Relaxed structures: InGa7Se6S2

In InGa7Se6S2, one In atom in 4 was replaced by Zn, Cd or Pb. All runs used one cell of 64 atoms, in which the atoms and the lattice relaxed.

InGa7Se6S2 (P3m1), relaxed in rVV10:
{"group": "P3m1", "cell": {"a": 3.832, "c": 31.953}, "sites": [["Ga", "1a", 0, 0, 0.4637], ["Ga", "1a", 0, 0, 0.5413], ["Ga", "1a", 0, 0, 0.9571], ["Ga", "1c", "2/3", "1/3", 0.2132], ["Ga", "1c", "2/3", "1/3", 0.2908], ["Ga", "1c", "2/3", "1/3", 0.7062], ["Ga", "1c", "2/3", "1/3", 0.7837], ["In", "1a", 0, 0, 0.0401], ["S", "1b", "1/3", "2/3", 0.1818], ["S", "1c", "2/3", "1/3", 0.5728], ["Se", "1b", "1/3", "2/3", 0.3279], ["Se", "1b", "1/3", "2/3", 0.6692], ["Se", "1b", "1/3", "2/3", 0.8208], ["Se", "1c", "2/3", "1/3", 0.085], ["Se", "1c", "2/3", "1/3", 0.4267], ["Se", "1c", "2/3", "1/3", 0.9198]]}

InGa7Se6S2 (P3m1), relaxed in HSE06+D3(BJ):
{"group": "P3m1", "cell": {"a": 3.715, "c": 31.327}, "sites": [["Ga", "1a", 0, 0, 0.043], ["Ga", "1a", 0, 0, 0.4589], ["Ga", "1a", 0, 0, 0.5366], ["Ga", "1b", "1/3", "2/3", 0.2158], ["Ga", "1b", "1/3", "2/3", 0.2933], ["Ga", "1b", "1/3", "2/3", 0.7093], ["Ga", "1b", "1/3", "2/3", 0.787], ["In", "1a", 0, 0, 0.9602], ["S", "1b", "1/3", "2/3", 0.4272], ["S", "1c", "2/3", "1/3", 0.8186], ["Se", "1b", "1/3", "2/3", 0.0802], ["Se", "1b", "1/3", "2/3", 0.5736], ["Se", "1b", "1/3", "2/3", 0.9151], ["Se", "1c", "2/3", "1/3", 0.1787], ["Se", "1c", "2/3", "1/3", 0.3304], ["Se", "1c", "2/3", "1/3", 0.6722]]}

Zn substituting for In in InGa7Se6S2 (P3m1), 1 in 4, spin-polarized, relaxed in r2SCAN+D3(BJ):
{"group": "P3m1", "cell": {"a": 7.484, "c": 31.727}, "sites": [["Ga", "1a", 0, 0, 0.0346], ["Ga", "1a", 0, 0, 0.4594], ["Ga", "1a", 0, 0, 0.5362], ["Ga", "1b", "1/3", "2/3", 0.2147], ["Ga", "1b", "1/3", "2/3", 0.2913], ["Ga", "1b", "1/3", "2/3", 0.712], ["Ga", "1b", "1/3", "2/3", 0.7888], ["Ga", "3d", 0, 0.5, 0.4594], ["Ga", "3d", 0, 0.5, 0.5362], ["Ga", "3d", 0.3336, 0.1668, 0.2913], ["Ga", "3d", 0.3336, 0.1668, 0.7121], ["Ga", "3d", 0.3337, 0.1669, 0.2147], ["Ga", "3d", 0.3339, 0.167, 0.7889], ["Ga", "3d", 0.5004, 0.0008, 0.0424], ["In", "3d", 0.5001, 0.0002, 0.9606], ["S", "1b", "1/3", "2/3", 0.4282], ["S", "1c", "2/3", "1/3", 0.8199], ["S", "3d", 0.1666, 0.3332, 0.8196], ["S", "3d", 0.3333, "1/6", 0.4282], ["Se", "1b", "1/3", "2/3", 0.0787], ["Se", "1b", "1/3", "2/3", 0.5726], ["Se", "1b", "1/3", "2/3", 0.9159], ["Se", "1c", "2/3", "1/3", 0.1781], ["Se", "1c", "2/3", "1/3", 0.3279], ["Se", "1c", "2/3", "1/3", 0.6754], ["Se", "3d", 0.1666, 0.3332, 0.6755], ["Se", "3d", 0.1666, 0.3332, 0.3277], ["Se", "3d", 0.1666, 0.3333, 0.1784], ["Se", "3d", 0.3222, 0.1611, 0.9186], ["Se", "3d", 0.3266, 0.1633, 0.0769], ["Se", "3d", 0.3333, 0.1667, 0.5726], ["Zn", "1a", 0, 0, 0.9575]]}

Zn substituting for In in InGa7Se6S2 (P3m1), 1 in 4, spin-polarized, relaxed in rVV10:
{"group": "P3m1", "cell": {"a": 7.669, "c": 31.576}, "sites": [["Ga", "1a", 0, 0, 0.0345], ["Ga", "1a", 0, 0, 0.4583], ["Ga", "1a", 0, 0, 0.537], ["Ga", "1b", "1/3", "2/3", 0.2141], ["Ga", "1b", "1/3", "2/3", 0.2925], ["Ga", "1b", "1/3", "2/3", 0.711], ["Ga", "1b", "1/3", "2/3", 0.7896], ["Ga", "3d", 0, 0.5, 0.537], ["Ga", "3d", 0, 0.5, 0.4583], ["Ga", "3d", 0.3336, 0.1668, 0.7111], ["Ga", "3d", 0.3336, 0.1668, 0.2925], ["Ga", "3d", 0.3338, 0.1669, 0.214], ["Ga", "3d", 0.334, 0.167, 0.7898], ["Ga", "3d", 0.5007, 0.0015, 0.0434], ["In", "3d", 0.5003, 0.0007, 0.9595], ["S", "1b", "1/3", "2/3", 0.4265], ["S", "1c", "2/3", "1/3", 0.8214], ["S", "3d", 0.1666, 0.3332, 0.821], ["S", "3d", "1/3", "1/6", 0.4266], ["Se", "1b", "1/3", "2/3", 0.0804], ["Se", "1b", "1/3", "2/3", 0.5743], ["Se", "1b", "1/3", "2/3", 0.9146], ["Se", "1c", "2/3", "1/3", 0.1764], ["Se", "1c", "2/3", "1/3", 0.33], ["Se", "1c", "2/3", "1/3", 0.6734], ["Se", "3d", 0.1666, 0.3332, 0.6735], ["Se", "3d", 0.1666, 0.3332, 0.3299], ["Se", "3d", 0.1666, 0.3332, 0.1768], ["Se", "3d", 0.3229, 0.1614, 0.9171], ["Se", "3d", 0.3261, 0.1631, 0.0786], ["Se", "3d", 0.3333, 0.1667, 0.5743], ["Zn", "1a", 0, 0, 0.9556]]}

Zn substituting for In in InGa7Se6S2 (P3m1), 1 in 4, spin-polarized, relaxed in HSE06+D3(BJ):
{"group": "P3m1", "cell": {"a": 7.434, "c": 30.915}, "sites": [["Ga", "1a", 0, 0, 0.0355], ["Ga", "1a", 0, 0, 0.4586], ["Ga", "1a", 0, 0, 0.5373], ["Ga", "1b", "1/3", "2/3", 0.2131], ["Ga", "1b", "1/3", "2/3", 0.2916], ["Ga", "1b", "1/3", "2/3", 0.7116], ["Ga", "1b", "1/3", "2/3", 0.7904], ["Ga", "3d", 0, 0.5, 0.4586], ["Ga", "3d", 0, 0.5, 0.5374], ["Ga", "3d", 0.3337, 0.1669, 0.7117], ["Ga", "3d", 0.3337, 0.1669, 0.2915], ["Ga", "3d", 0.334, 0.167, 0.213], ["Ga", "3d", 0.3342, 0.1671, 0.7906], ["Ga", "3d", 0.501, 0.002, 0.0432], ["In", "3d", 0.501, 0.002, 0.9595], ["S", "1b", "1/3", "2/3", 0.4265], ["S", "1c", "2/3", "1/3", 0.8224], ["S", "3d", 0.1666, 0.3333, 0.8218], ["S", "3d", 0.3333, 0.1667, 0.4265], ["Se", "1b", "1/3", "2/3", 0.08], ["Se", "1b", "1/3", "2/3", 0.5748], ["Se", "1b", "1/3", "2/3", 0.9147], ["Se", "1c", "2/3", "1/3", 0.1753], ["Se", "1c", "2/3", "1/3", 0.3292], ["Se", "1c", "2/3", "1/3", 0.6739], ["Se", "3d", 0.1666, 0.3331, 0.6741], ["Se", "3d", 0.1666, 0.3331, 0.329], ["Se", "3d", 0.1667, 0.3333, 0.1757], ["Se", "3d", 0.3227, 0.1614, 0.9165], ["Se", "3d", 0.3264, 0.1632, 0.0789], ["Se", "3d", 0.3333, 0.1667, 0.5748], ["Zn", "1a", 0, 0, 0.9566]]}

Cd substituting for In in InGa7Se6S2 (P3m1), 1 in 4, spin-polarized, relaxed in r2SCAN+D3(BJ):
{"group": "P3m1", "cell": {"a": 7.482, "c": 31.916}, "sites": [["Cd", "1a", 0, 0, 0.9626], ["Ga", "1a", 0, 0, 0.042], ["Ga", "1a", 0, 0, 0.4594], ["Ga", "1a", 0, 0, 0.5357], ["Ga", "1b", "1/3", "2/3", 0.2162], ["Ga", "1b", "1/3", "2/3", 0.2923], ["Ga", "1b", "1/3", "2/3", 0.7105], ["Ga", "1b", "1/3", "2/3", 0.7868], ["Ga", "3d", 0, 0.5, 0.5357], ["Ga", "3d", 0, 0.5, 0.4594], ["Ga", "3d", 0.3332, 0.1666, 0.7106], ["Ga", "3d", 0.3333, 0.1666, 0.2923], ["Ga", "3d", 0.3334, 0.1667, 0.2162], ["Ga", "3d", 0.3335, 0.1667, 0.7869], ["Ga", "3d", 0.5022, 0.0044, 0.0424], ["In", "3d", 0.5031, 0.0062, 0.9605], ["S", "1b", "1/3", "2/3", 0.4283], ["S", "1c", "2/3", "1/3", 0.8175], ["S", "3d", 0.1667, 0.3334, 0.8176], ["S", "3d", 0.3333, "1/6", 0.4284], ["Se", "1b", "1/3", "2/3", 0.0773], ["Se", "1b", "1/3", "2/3", 0.5719], ["Se", "1b", "1/3", "2/3", 0.9177], ["Se", "1c", "2/3", "1/3", 0.18], ["Se", "1c", "2/3", "1/3", 0.3286], ["Se", "1c", "2/3", "1/3", 0.6742], ["Se", "3d", 0.1667, 0.3333, 0.6741], ["Se", "3d", 0.1667, 0.3333, 0.3286], ["Se", "3d", 0.1667, 0.3334, 0.18], ["Se", "3d", 0.332, 0.166, 0.9155], ["Se", "3d", 0.3333, 0.1667, 0.5719], ["Se", "3d", 0.3341, 0.167, 0.0796]]}

Cd substituting for In in InGa7Se6S2 (P3m1), 1 in 4, spin-polarized, relaxed in rVV10:
{"group": "P3m1", "cell": {"a": 7.659, "c": 31.825}, "sites": [["Cd", "1a", 0, 0, 0.9613], ["Ga", "1a", 0, 0, 0.0422], ["Ga", "1a", 0, 0, 0.4585], ["Ga", "1a", 0, 0, 0.5365], ["Ga", "1b", "1/3", "2/3", 0.2156], ["Ga", "1b", "1/3", "2/3", 0.2935], ["Ga", "1b", "1/3", "2/3", 0.7095], ["Ga", "1b", "1/3", "2/3", 0.7875], ["Ga", "3d", 0, 0.5, 0.4585], ["Ga", "3d", 0, 0.5, 0.5365], ["Ga", "3d", 0.3331, 0.1666, 0.7095], ["Ga", "3d", 0.3333, 0.1666, 0.2935], ["Ga", "3d", 0.3334, 0.1667, 0.2156], ["Ga", "3d", 0.3335, 0.1668, 0.7875], ["Ga", "3d", 0.5022, 0.0044, 0.0435], ["In", "3d", 0.5029, 0.0058, 0.9596], ["S", "1b", "1/3", "2/3", 0.4268], ["S", "1c", "2/3", "1/3", 0.8186], ["S", "3d", 0.1667, 0.3334, 0.8188], ["S", "3d", 0.3333, "1/6", 0.4268], ["Se", "1b", "1/3", "2/3", 0.0793], ["Se", "1b", "1/3", "2/3", 0.5735], ["Se", "1b", "1/3", "2/3", 0.916], ["Se", "1c", "2/3", "1/3", 0.1786], ["Se", "1c", "2/3", "1/3", 0.3306], ["Se", "1c", "2/3", "1/3", 0.6723], ["Se", "3d", 0.1667, 0.3333, 0.1785], ["Se", "3d", 0.1667, 0.3334, 0.6722], ["Se", "3d", 0.1667, 0.3334, 0.3307], ["Se", "3d", 0.3324, 0.1662, 0.9139], ["Se", "3d", 0.3333, 0.1667, 0.5735], ["Se", "3d", 0.3337, 0.1669, 0.0814]]}

Cd substituting for In in InGa7Se6S2 (P3m1), 1 in 4, spin-polarized, relaxed in HSE06+D3(BJ):
{"group": "P3m1", "cell": {"a": 7.426, "c": 31.143}, "sites": [["Cd", "1a", 0, 0, 0.962], ["Ga", "1a", 0, 0, 0.0429], ["Ga", "1a", 0, 0, 0.4586], ["Ga", "1a", 0, 0, 0.5368], ["Ga", "1b", "1/3", "2/3", 0.2148], ["Ga", "1b", "1/3", "2/3", 0.2928], ["Ga", "1b", "1/3", "2/3", 0.7098], ["Ga", "1b", "1/3", "2/3", 0.788], ["Ga", "3d", 0, 0.5, 0.5368], ["Ga", "3d", 0, 0.5, 0.4586], ["Ga", "3d", 0.3332, 0.1666, 0.7099], ["Ga", "3d", 0.3333, 0.1666, 0.2928], ["Ga", "3d", 0.3333, 0.1667, 0.2148], ["Ga", "3d", 0.3335, 0.1668, 0.7881], ["Ga", "3d", 0.5024, 0.0047, 0.0433], ["In", "3d", 0.5032, 0.0064, 0.9597], ["S", "1b", "1/3", "2/3", 0.4267], ["S", "1c", "2/3", "1/3", 0.8194], ["S", "3d", 0.1667, 0.3335, 0.8195], ["S", "3d", 0.3333, 0.1667, 0.4267], ["Se", "1b", "1/3", "2/3", 0.0791], ["Se", "1b", "1/3", "2/3", 0.574], ["Se", "1b", "1/3", "2/3", 0.916], ["Se", "1c", "2/3", "1/3", 0.1777], ["Se", "1c", "2/3", "1/3", 0.3301], ["Se", "1c", "2/3", "1/3", 0.6725], ["Se", "3d", 0.1667, 0.3333, 0.6724], ["Se", "3d", 0.1667, 0.3333, 0.3301], ["Se", "3d", 0.1667, 0.3334, 0.1777], ["Se", "3d", 0.3318, 0.1659, 0.9136], ["Se", "3d", 0.3333, 0.1667, 0.574], ["Se", "3d", 0.3341, 0.167, 0.0816]]}

Pb substituting for In in InGa7Se6S2 (P3m1), 1 in 4, spin-polarized, relaxed in r2SCAN+D3(BJ):
{"group": "P3m1", "cell": {"a": 7.495, "c": 32.23}, "sites": [["Ga", "1a", 0, 0, 0.0498], ["Ga", "1a", 0, 0, 0.4597], ["Ga", "1a", 0, 0, 0.5352], ["Ga", "1b", "1/3", "2/3", 0.218], ["Ga", "1b", "1/3", "2/3", 0.2934], ["Ga", "1b", "1/3", "2/3", 0.7092], ["Ga", "1b", "1/3", "2/3", 0.7848], ["Ga", "3d", 0.3327, 0.1664, 0.2935], ["Ga", "3d", 0.3327, 0.1664, 0.7091], ["Ga", "3d", 0.3328, 0.1664, 0.7846], ["Ga", "3d", 0.333, 0.1665, 0.2182], ["Ga", "3d", 0.5, 0, 0.4597], ["Ga", "3d", 0.5, 0, 0.5352], ["Ga", "3d", 0.5028, 0.0056, 0.0425], ["In", "3d", 0.5038, 0.0075, 0.9608], ["Pb", "1a", 0, 0, 0.9597], ["S", "1b", "1/3", "2/3", 0.429], ["S", "1c", "2/3", "1/3", 0.8148], ["S", "3d", 0.1667, 0.3333, 0.8154], ["S", "3d", 0.3333, 0.1667, 0.429], ["Se", "1b", "1/3", "2/3", 0.0764], ["Se", "1b", "1/3", "2/3", 0.571], ["Se", "1b", "1/3", "2/3", 0.9193], ["Se", "1c", "2/3", "1/3", 0.1825], ["Se", "1c", "2/3", "1/3", 0.3292], ["Se", "1c", "2/3", "1/3", 0.6734], ["Se", "3d", 0.1666, 0.3333, 0.1821], ["Se", "3d", 0.1668, 0.3336, 0.6731], ["Se", "3d", 0.1668, 0.3336, 0.3294], ["Se", "3d", 0.3333, 0.1667, 0.571], ["Se", "3d", 0.3453, 0.1727, 0.0816], ["Se", "3d", 0.3464, 0.1732, 0.9131]]}

Pb substituting for In in InGa7Se6S2 (P3m1), 1 in 4, spin-polarized, relaxed in rVV10:
{"group": "P3m1", "cell": {"a": 7.686, "c": 32.001}, "sites": [["Ga", "1a", 0, 0, 0.0515], ["Ga", "1a", 0, 0, 0.4585], ["Ga", "1a", 0, 0, 0.5362], ["Ga", "1b", "1/3", "2/3", 0.217], ["Ga", "1b", "1/3", "2/3", 0.2945], ["Ga", "1b", "1/3", "2/3", 0.7083], ["Ga", "1b", "1/3", "2/3", 0.786], ["Ga", "3d", 0.3325, 0.1662, 0.7856], ["Ga", "3d", 0.3326, 0.1663, 0.2173], ["Ga", "3d", 0.3326, 0.1663, 0.2947], ["Ga", "3d", 0.3328, 0.1664, 0.708], ["Ga", "3d", 0.5, 0.0001, 0.5362], ["Ga", "3d", 0.5, 0.0001, 0.4586], ["Ga", "3d", 0.501, 0.002, 0.0431], ["In", "3d", 0.5021, 0.0041, 0.9595], ["Pb", "1a", 0, 0, 0.9596], ["S", "1b", "1/3", "2/3", 0.4274], ["S", "1c", "2/3", "1/3", 0.8164], ["S", "3d", 0.1666, 0.3331, 0.8171], ["S", "3d", 0.3333, 0.1667, 0.4273], ["Se", "1b", "1/3", "2/3", 0.0792], ["Se", "1b", "1/3", "2/3", 0.5729], ["Se", "1b", "1/3", "2/3", 0.9162], ["Se", "1c", "2/3", "1/3", 0.1807], ["Se", "1c", "2/3", "1/3", 0.3311], ["Se", "1c", "2/3", "1/3", 0.6715], ["Se", "3d", 0.1665, 0.3331, 0.18], ["Se", "3d", 0.1668, 0.3337, 0.6713], ["Se", "3d", 0.1669, 0.3338, 0.3314], ["Se", "3d", 0.3333, 0.1667, 0.5729], ["Se", "3d", 0.3443, 0.1721, 0.9118], ["Se", "3d", 0.3461, 0.173, 0.0828]]}
